Relaxed structures: NaBF4

Hydrostatic pressure was applied to NaBF4. The atoms and the lattice relaxed at each pressure.

NaBF4 (Cmcm), relaxed in HSE06 (our DFT code):
{"group": "Cmcm", "cell": {"a": 6.882, "b": 6.246, "c": 6.865}, "sites": [["B", "4c", 0, 0.3402, 0.75], ["F", "8f", 0, 0.2085, 0.5851], ["F", "8g", 0.1649, 0.4702, 0.75], ["Na", "4c", 0, 0.1537, 0.25]]}

NaBF4 (Cmcm), relaxed in r2SCAN (our DFT code):
{"group": "Cmcm", "cell": {"a": 6.772, "b": 6.08, "c": 6.77}, "sites": [["B", "4c", 0, 0.3485, 0.75], ["F", "8f", 0, 0.213, 0.5824], ["F", "8g", 0.1679, 0.4827, 0.75], ["Na", "4c", 0, 0.148, 0.25]]}

NaBF4 (Cmcm), relaxed in r2SCAN+D4 (our DFT code):
{"group": "Cmcm", "cell": {"a": 6.739, "b": 6.057, "c": 6.741}, "sites": [["B", "4c", 0, 0.3498, 0.75], ["F", "8f", 0, 0.2139, 0.5818], ["F", "8g", 0.1686, 0.4845, 0.75], ["Na", "4c", 0, 0.1472, 0.25]]}

NaBF4 (Cmcm), relaxed in r2SCAN-L (VASP):
{"group": "Cmcm", "cell": {"a": 6.733, "b": 6.061, "c": 6.729}, "sites": [["B", "4c", 0, 0.3493, 0.75], ["F", "8f", 0, 0.2122, 0.5804], ["F", "8g", 0.17, 0.4852, 0.75], ["Na", "4c", 0, 0.1476, 0.25]]}

NaBF4 (Cmcm), relaxed in PBE0 (our DFT code):
{"group": "Cmcm", "cell": {"a": 6.883, "b": 6.254, "c": 6.862}, "sites": [["B", "4c", 0, 0.3401, 0.75], ["F", "8f", 0, 0.2085, 0.585], ["F", "8g", 0.1649, 0.4699, 0.75], ["Na", "4c", 0, 0.1535, 0.25]]}

NaBF4 (Cmcm), at 1.5 GPa, relaxed in HSE06 (our DFT code):
{"group": "Cmcm", "cell": {"a": 6.755, "b": 6.118, "c": 6.76}, "sites": [["B", "4c", 0, 0.3464, 0.75], ["F", "8f", 0, 0.2123, 0.5828], ["F", "8g", 0.1677, 0.4792, 0.75], ["Na", "4c", 0, 0.1504, 0.25]]}

NaBF4 (Cmcm), at 1.5 GPa, relaxed in PBEsol (our DFT code):
{"group": "Cmcm", "cell": {"a": 6.732, "b": 6.07, "c": 6.757}, "sites": [["B", "4c", 0, 0.3486, 0.75], ["F", "8f", 0, 0.2125, 0.5818], ["F", "8g", 0.1691, 0.4835, 0.75], ["Na", "4c", 0, 0.1497, 0.25]]}

NaBF4 (Cmcm), at 1.5 GPa, relaxed in r2SCAN (our DFT code):
{"group": "Cmcm", "cell": {"a": 6.669, "b": 5.984, "c": 6.678}, "sites": [["B", "4c", 0, 0.3537, 0.75], ["F", "8f", 0, 0.2163, 0.5803], ["F", "8g", 0.1703, 0.49, 0.75], ["Na", "4c", 0, 0.1442, 0.25]]}

NaBF4 (Cmcm), at 1.5 GPa, relaxed in r2SCAN+D4 (our DFT code):
{"group": "Cmcm", "cell": {"a": 6.642, "b": 5.982, "c": 6.651}, "sites": [["B", "4c", 0, 0.3543, 0.75], ["F", "8f", 0, 0.2169, 0.5798], ["F", "8g", 0.1708, 0.4906, 0.75], ["Na", "4c", 0, 0.1437, 0.25]]}

NaBF4 (Cmcm), at 1.5 GPa, relaxed in r2SCAN-L (VASP):
{"group": "Cmcm", "cell": {"a": 6.634, "b": 5.971, "c": 6.643}, "sites": [["B", "4c", 0, 0.354, 0.75], ["F", "8f", 0, 0.2153, 0.5784], ["F", "8g", 0.1723, 0.4918, 0.75], ["Na", "4c", 0, 0.1449, 0.25]]}

NaBF4 (Cmcm), at 1.5 GPa, relaxed in PBE0 (our DFT code):
{"group": "Cmcm", "cell": {"a": 6.755, "b": 6.119, "c": 6.759}, "sites": [["B", "4c", 0, 0.3465, 0.75], ["F", "8f", 0, 0.2124, 0.5828], ["F", "8g", 0.1677, 0.4792, 0.75], ["Na", "4c", 0, 0.1503, 0.25]]}

NaBF4 (Cmcm), at 3 GPa, relaxed in HSE06 (our DFT code):
{"group": "Cmcm", "cell": {"a": 6.66, "b": 6.023, "c": 6.677}, "sites": [["B", "4c", 0, 0.3513, 0.75], ["F", "8f", 0, 0.2154, 0.581], ["F", "8g", 0.1698, 0.4861, 0.75], ["Na", "4c", 0, 0.147, 0.25]]}

NaBF4 (Cmcm), at 3 GPa, relaxed in PBEsol (our DFT code):
{"group": "Cmcm", "cell": {"a": 6.637, "b": 5.979, "c": 6.67}, "sites": [["B", "4c", 0, 0.3536, 0.75], ["F", "8f", 0, 0.2158, 0.5799], ["F", "8g", 0.1713, 0.4906, 0.75], ["Na", "4c", 0, 0.1457, 0.25]]}

NaBF4 (Cmcm), at 3 GPa, relaxed in r2SCAN (our DFT code):
{"group": "Cmcm", "cell": {"a": 6.589, "b": 5.909, "c": 6.605}, "sites": [["B", "4c", 0, 0.3577, 0.75], ["F", "8f", 0, 0.2189, 0.5787], ["F", "8g", 0.1721, 0.4956, 0.75], ["Na", "4c", 0, 0.1409, 0.25]]}

NaBF4 (Cmcm), at 3 GPa, relaxed in r2SCAN+D4 (our DFT code):
{"group": "Cmcm", "cell": {"a": 6.566, "b": 5.894, "c": 6.583}, "sites": [["B", "4c", 0, 0.3585, 0.75], ["F", "8f", 0, 0.2195, 0.5782], ["F", "8g", 0.1726, 0.4967, 0.75], ["Na", "4c", 0, 0.1402, 0.25]]}

NaBF4 (Cmcm), at 3 GPa, relaxed in r2SCAN-L (VASP):
{"group": "Cmcm", "cell": {"a": 6.56, "b": 5.889, "c": 6.572}, "sites": [["B", "4c", 0, 0.3593, 0.75], ["F", "8f", 0, 0.219, 0.5767], ["F", "8g", 0.174, 0.4988, 0.75], ["Na", "4c", 0, 0.1388, 0.25]]}

NaBF4 (Cmcm), at 3 GPa, relaxed in PBE0 (our DFT code):
{"group": "Cmcm", "cell": {"a": 6.66, "b": 6.023, "c": 6.676}, "sites": [["B", "4c", 0, 0.3513, 0.75], ["F", "8f", 0, 0.2154, 0.5809], ["F", "8g", 0.1698, 0.4862, 0.75], ["Na", "4c", 0, 0.1468, 0.25]]}

NaBF4 (Cmcm), at 4.5 GPa, relaxed in HSE06 (our DFT code):
{"group": "Cmcm", "cell": {"a": 6.584, "b": 5.946, "c": 6.608}, "sites": [["B", "4c", 0, 0.3552, 0.75], ["F", "8f", 0, 0.2179, 0.5794], ["F", "8g", 0.1715, 0.4917, 0.75], ["Na", "4c", 0, 0.1438, 0.25]]}

NaBF4 (Cmcm), at 4.5 GPa, relaxed in PBEsol (our DFT code):
{"group": "Cmcm", "cell": {"a": 6.562, "b": 5.906, "c": 6.598}, "sites": [["B", "4c", 0, 0.3578, 0.75], ["F", "8f", 0, 0.2186, 0.5782], ["F", "8g", 0.173, 0.4963, 0.75], ["Na", "4c", 0, 0.142, 0.25]]}

NaBF4 (Cmcm), at 4.5 GPa, relaxed in r2SCAN (our DFT code):
{"group": "Cmcm", "cell": {"a": 6.524, "b": 5.847, "c": 6.543}, "sites": [["B", "4c", 0, 0.3611, 0.75], ["F", "8f", 0, 0.2211, 0.5772], ["F", "8g", 0.1736, 0.4997, 0.25], ["Na", "4c", 0, 0.138, 0.25]]}

NaBF4 (Cmcm), at 4.5 GPa, relaxed in r2SCAN+D4 (our DFT code):
{"group": "Cmcm", "cell": {"a": 6.504, "b": 5.828, "c": 6.524}, "sites": [["B", "4c", 0, 0.3619, 0.75], ["F", "8f", 0, 0.2216, 0.5768], ["F", "8g", 0.174, 0.4985, 0.25], ["Na", "4c", 0, 0.1374, 0.25]]}

NaBF4 (Cmcm), at 4.5 GPa, relaxed in r2SCAN-L (VASP):
{"group": "Cmcm", "cell": {"a": 6.506, "b": 5.829, "c": 6.51}, "sites": [["B", "4c", 0, 0.3637, 0.75], ["F", "8f", 0, 0.2221, 0.5753], ["F", "8g", 0.1753, 0.4958, 0.25], ["Na", "4c", 0, 0.1342, 0.25]]}

NaBF4 (Cmcm), at 4.5 GPa, relaxed in PBE0 (our DFT code):
{"group": "Cmcm", "cell": {"a": 6.584, "b": 5.946, "c": 6.607}, "sites": [["B", "4c", 0, 0.3553, 0.75], ["F", "8f", 0, 0.2179, 0.5794], ["F", "8g", 0.1715, 0.4918, 0.75], ["Na", "4c", 0, 0.1436, 0.25]]}
